Computed properties of In3GaAlAs2Sb3 (Cm)

In3GaAlAs2Sb3 was built from Ga4AlAs2Sb3 (Cm; itself made from GaSb by substitution) by replacing 75% of the Ga by In in an ordered pattern.

Method
Structure relaxed by r2SCAN in a DFT program. Relaxed separately: the hybrid HSE06 and PBEsol.

Computing times, on virtual CPUs of a shared AMD EPYC server
Method | k-points | One run
r2SCAN | 6×6×6 | 3.4 min on 1 CPU
PBEsol | 6×6×6 | 2.4 min on 1 CPU
r2SCAN+rVV10 | 6×6×6 | 65 s on 2 CPUs
HSE06 | 4×4×4 | 60 s on 4 CPUs
One run is the wall time to compute the 10-atom cell from scratch, at fixed geometry with those k-points, plus any analysis of its bands, orbitals and charges, which differs between methods. Semilocal runs correct the energies, forces and stresses of HSE06 for a coarse k-mesh, and a single run's time leaves them out.

Spin-orbit coupling is left out of the properties listed below, though the crystal holds Sb. The HSE06 k-mesh is coarse, which can put its gap about 0.05 eV off.

Structure
The crystal is monoclinic (Cm). Its primitive cell in extended XYZ format, in Å:
10
Lattice="0 -4.3839 0 -7.2899 2.192 0.002 -1.9856 2.192 -9.3351" pbc="T T T"
Al -3.407 -2.192 -1.93
In -0.063 0 -0.004
In -6.475 0 -3.903
In -2.56 0 -5.399
Ga -6.025 2.192 -7.424
As -3.93 0 -3.106
As -7.182 2.192 -5.249
Sb -0.779 -2.192 -1.573
Sb -3.424 2.192 -6.896
Sb -6.568 0 -8.848

Properties
Method | Band gap (eV) | Formation energy (eV/atom) | Volume per atom (Å³) | Bulk modulus (GPa)
r2SCAN | 0.29 | −0.299 | 29.84 | n/a
HSE06 | 0.57 | −0.291 | 29.81 | n/a
PBEsol | 0.00 | −0.138 | 29.49 | 51

The r2SCAN gap is so narrow that the bands may be crossed or inverted.

Stability
At 0 K, r2SCAN finds no imaginary vibration at the zone centre.